Relaxed structures: SiGe

In SiGe, every Ge atom was replaced by C or Sn. Each began in the structure of SiGe, and the atoms and the lattice relaxed within its symmetry.

SiGe (P-6m2), relaxed in PBEsol (VASP):
{"group": "P-6m2", "cell": {"a": 3.903, "c": 6.44}, "sites": [["Ge", "2h", "1/3", "2/3", 0.3088], ["Si", "2g", 0, 0, 0.1835]]}

SiGe (P-6m2), relaxed in LDA (CP2K):
{"group": "P-6m2", "cell": {"a": 3.862, "c": 6.376}, "sites": [["Ge", "2h", "1/3", "2/3", 0.3094], ["Si", "2g", 0, 0, 0.1837]]}

SiC (P-6m2), relaxed in PBEsol (VASP):
{"group": "P-6m2", "cell": {"a": 3.068, "c": 5.358}, "sites": [["C", "2h", "1/3", "2/3", 0.349], ["Si", "2g", 0, 0, 0.2221]]}

SiSn (P-6m2), relaxed in PBEsol (VASP):
{"group": "P-6m2", "cell": {"a": 4.22, "c": 6.961}, "sites": [["Si", "2g", 0, 0, 0.17], ["Sn", "2h", "1/3", "2/3", 0.2972]]}

SiSn (P-6m2), relaxed in LDA (CP2K):
{"group": "P-6m2", "cell": {"a": 4.164, "c": 6.871}, "sites": [["Si", "2g", 0, 0, 0.171], ["Sn", "2h", "1/3", "2/3", 0.2981]]}
